Relaxed structures: Ga3AlAs4

The amount of Si in Ga3AlAs4 was varied, by putting it in place of one As atom (next to 1 Al and 3 Ga) in cells of 32, 16 and 8 atoms. In each cell the atoms and the lattice relaxed.

Si substituting for As (next to 1 Al and 3 Ga) in Ga3AlAs4 (Amm2), 6.25% Si, relaxed in PBE (GPAW):
32
Lattice="8.1403 0 0 -4.0702 -8.1561 0.0002 0 0.0003 -11.4974" pbc="T T T"
Ga 0 -8.153 -11.489
As 0 -6.103 -10.067
As 4.07 -6.113 -10.066
As 4.07 -2.051 -10.064
As 0 -2.049 -10.07
Ga -2.034 -6.118 -8.617
Ga 2.034 -6.118 -8.617
Ga 2.032 -2.04 -8.606
Ga 6.108 -2.04 -8.606
As -2.037 -8.151 -7.174
As 2.037 -8.151 -7.174
As -2.023 -4.086 -7.177
As 2.023 -4.086 -7.177
Ga 4.07 -4.056 -5.742
Ga 0 -4.024 -5.679
Al 0 -0.012 -5.726
Al 4.07 -0.014 -5.747
As 0 -6.136 -4.33
As 4.07 -6.111 -4.328
Si 0 -2.017 -4.336
As 4.07 -2.028 -4.299
Ga -2.033 -6.117 -2.875
Ga 2.033 -6.117 -2.875
Ga 1.974 -2.051 -2.916
Ga 6.166 -2.051 -2.916
As 2.041 -4.075 -1.431
As 6.099 -4.075 -1.431
As 2.042 -0.017 -1.449
As 6.099 -0.017 -1.449
Ga -4.07 -8.155 -0.007
Al 0 -4.08 -0.014
Al 4.07 -4.084 -0.002

Si substituting for As (next to 1 Al and 3 Ga) in Ga3AlAs4 (Amm2), 12.5% Si, relaxed in PBE (GPAW):
16
Lattice="-4.0678 -4.0654 -5.7492 4.0678 4.0765 -5.757 4.0678 -4.0654 -5.7492" pbc="T T T"
Ga 2.028 -6.096 -14.367
As 2.037 -4.05 -12.931
As 0 -2.034 -10.07
As 4.068 -2.031 -10.081
As 0 -6.09 -10.044
Ga 2.04 -2.031 -8.618
As -2.018 -4.084 -7.186
As 2.018 -4.084 -7.186
As 2.031 0.015 -7.182
Ga 4.068 -4.057 -5.751
Al 4.068 -0.006 -5.754
Ga 0 -4.011 -5.697
Al 0 -0.01 -5.75
Si 0 -2.004 -4.328
Ga -1.975 -2.046 -2.914
Ga 1.975 -2.046 -2.914

Si substituting for As (next to 1 Al and 3 Ga) in Ga3AlAs4 (Amm2), 25% Si, relaxed in PBE (GPAW):
8
Lattice="-4.026 0 0 0 4.1144 -5.7629 0 -4.0897 -5.7456" pbc="T T T"
Ga -2.013 2.049 -8.651
As -2.013 0.013 -7.195
Ga 0 -4.047 -5.696
Al 0 0.003 -5.741
Si 0 -2.019 -4.334
As 0 2.058 -4.346
Ga -2.013 2.044 -2.875
As -2.013 -0.015 -1.442
